Crystal record: Cu6In2SnSb (Pmm2)

Cu6In2SnSb was modelled from Ni6In2SnSb (Pmm2; itself made from Ni3InSb by substitution) by replacing Ni by Cu.

How was it computed?
VASP relaxed the cell in r2SCAN, with PBE PAW potentials (Cu, In_d, Sn_d, Sb), a 500 eV cutoff, Gaussian smearing of 0.1 eV. A copy was also relaxed with the machine-learned potential PET-OMat-S.

Computing times, on virtual CPUs of a shared Intel Xeon server
Method | k-points | One run
r2SCAN (VASP) | 7×6×4 | not given
r2SCAN (GPAW) | 7×6×4 | 3.3 min on 8 CPUs
MGGAC (VASP) | 7×6×4 | not given
PET-OMat-S | n/a | under 1 s on 1 CPU
One run is the wall time to compute the 10-atom cell from scratch, at fixed geometry with those k-points, plus any analysis of its bands, orbitals and charges, which differs between methods.

The density of states is a broadened average over interpolated bands, and can be 20% or more from the value at the Fermi level itself.

Where are the atoms?
The crystal is orthorhombic (Pmm2). Its primitive cell in POSCAR format:
Cu6In2SnSb
1.0
4.3415 0 0
0 5.2447 0
0 0 7.5168
Cu In Sn Sb
6 2 1 1
Direct
0 0.7543 0.1681
0 0.2457 0.1681
0.5 0.5 0.0012
0.5 0.7572 0.6651
0.5 0.2428 0.6651
0 0.5 0.4993
0.5 0 0.0014
0 0 0.4982
0.5 0.5 0.3337
0 0.5 0.8331

What is known of its stability?
At 0 K, PET-OMat-S finds a vibration that is very soft or unstable. In r2SCAN it is unstable against its elements.

What does the calculation predict?
Method | Formation energy (eV/atom) | Volume per atom (Å³) | Density of states at E_F (states/eV per atom)
r2SCAN | 0.089 | 17.12 | 0.29
PET-OMat-S | 0.084 | 17.72 | n/a

It has no band gap in r2SCAN.